Relaxed structures: In2Ga2AsSb3

One point defect at a time was put into In2Ga2AsSb3: In-on-As antisite; As-on-Sb antisite (site 1 of 2). The perfect cell has 32 atoms. Its lattice was held, and the atoms relaxed.

In2Ga2AsSb3 (Amm2), relaxed in r2SCAN:
{"group": "Amm2", "cell": {"a": 4.394, "b": 8.822, "c": 12.523}, "sites": [["As", "2b", 0.5, 0, 0.6156], ["Ga", "2a", 0, 0, 0.0001], ["Ga", "2a", 0, 0, 0.5074], ["In", "4e", 0.5, 0.2394, 0.7453], ["Sb", "2b", 0.5, 0, 0.1178], ["Sb", "4d", 0, 0.2497, 0.8842]]}

A neutral In-on-As antisite in In2Ga2AsSb3 (Amm2), 32-atom cell, relaxed in r2SCAN:
{"group": "Imm2", "cell": {"a": 8.822, "b": 17.576, "c": 12.523}, "sites": [["As", "2b", 0, 0.5, 0.3816], ["As", "4d", 0, 0.2534, 0.3845], ["Ga", "4d", 0, 0.1249, 0.9999], ["Ga", "4d", 0, 0.1334, 0.4921], ["Ga", "4d", 0, 0.3736, 0.0041], ["Ga", "4d", 0, 0.3764, 0.4876], ["In", "2a", 0, 0, 0.3936], ["In", "4c", 0.2409, 0.5, 0.2529], ["In", "4c", 0.2484, 0, 0.2494], ["In", "8e", 0.2386, 0.2482, 0.2561], ["Sb", "2a", 0, 0, 0.8821], ["Sb", "2b", 0, 0.5, 0.8871], ["Sb", "4d", 0, 0.2504, 0.8827], ["Sb", "8e", 0.247, 0.3747, 0.6133], ["Sb", "8e", 0.2484, 0.1271, 0.6179]]}

A neutral In-on-As antisite in In2Ga2AsSb3 (Amm2), 32-atom cell, relaxed in PBEsol:
{"group": "Imm2", "cell": {"a": 8.789, "b": 17.508, "c": 12.452}, "sites": [["As", "2b", 0, 0.5, 0.3818], ["As", "4d", 0, 0.253, 0.3849], ["Ga", "4d", 0, 0.125, 0.9998], ["Ga", "4d", 0, 0.1332, 0.493], ["Ga", "4d", 0, 0.3741, 0.0037], ["Ga", "4d", 0, 0.3764, 0.4875], ["In", "2a", 0, 0, 0.3943], ["In", "4c", 0.2403, 0.5, 0.253], ["In", "4c", 0.2453, 0, 0.2499], ["In", "8e", 0.238, 0.2479, 0.2562], ["Sb", "2a", 0, 0, 0.8816], ["Sb", "2b", 0, 0.5, 0.8853], ["Sb", "4d", 0, 0.2505, 0.882], ["Sb", "8e", 0.2469, 0.3747, 0.6132], ["Sb", "8e", 0.2484, 0.1271, 0.618]]}

A neutral As-on-Sb antisite (site 1 of 2) in In2Ga2AsSb3 (Amm2), 32-atom cell, relaxed in r2SCAN:
{"group": "Imm2", "cell": {"a": 8.822, "b": 17.576, "c": 12.523}, "sites": [["As", "2a", 0, 0, 0.3844], ["As", "2a", 0, 0, 0.882], ["As", "2b", 0, 0.5, 0.3838], ["As", "4d", 0, 0.2498, 0.3841], ["Ga", "4d", 0, 0.1187, 0.9923], ["Ga", "4d", 0, 0.1252, 0.4928], ["Ga", "4d", 0, 0.3752, 0.0036], ["Ga", "4d", 0, 0.3755, 0.4923], ["In", "4c", 0.24, 0, 0.2546], ["In", "4c", 0.2499, 0, 0.7608], ["In", "8e", 0.2391, 0.2484, 0.2536], ["Sb", "2b", 0, 0.5, 0.8835], ["Sb", "4d", 0, 0.2498, 0.8825], ["Sb", "8e", 0.2474, 0.1237, 0.1128], ["Sb", "8e", 0.248, 0.1243, 0.6186]]}

A neutral As-on-Sb antisite (site 1 of 2) in In2Ga2AsSb3 (Amm2), 32-atom cell, relaxed in PBEsol:
{"group": "Imm2", "cell": {"a": 8.789, "b": 17.508, "c": 12.452}, "sites": [["As", "2a", 0, 0, 0.3844], ["As", "2a", 0, 0, 0.8817], ["As", "2b", 0, 0.5, 0.3839], ["As", "4d", 0, 0.2498, 0.3841], ["Ga", "4d", 0, 0.1187, 0.9922], ["Ga", "4d", 0, 0.1252, 0.4926], ["Ga", "4d", 0, 0.3752, 0.0038], ["Ga", "4d", 0, 0.3755, 0.4922], ["In", "4c", 0.24, 0, 0.2546], ["In", "4c", 0.25, 0.5, 0.2609], ["In", "8e", 0.2391, 0.2484, 0.2536], ["Sb", "2b", 0, 0.5, 0.8835], ["Sb", "4d", 0, 0.2498, 0.8825], ["Sb", "8e", 0.2475, 0.1237, 0.1128], ["Sb", "8e", 0.2477, 0.1243, 0.6187]]}
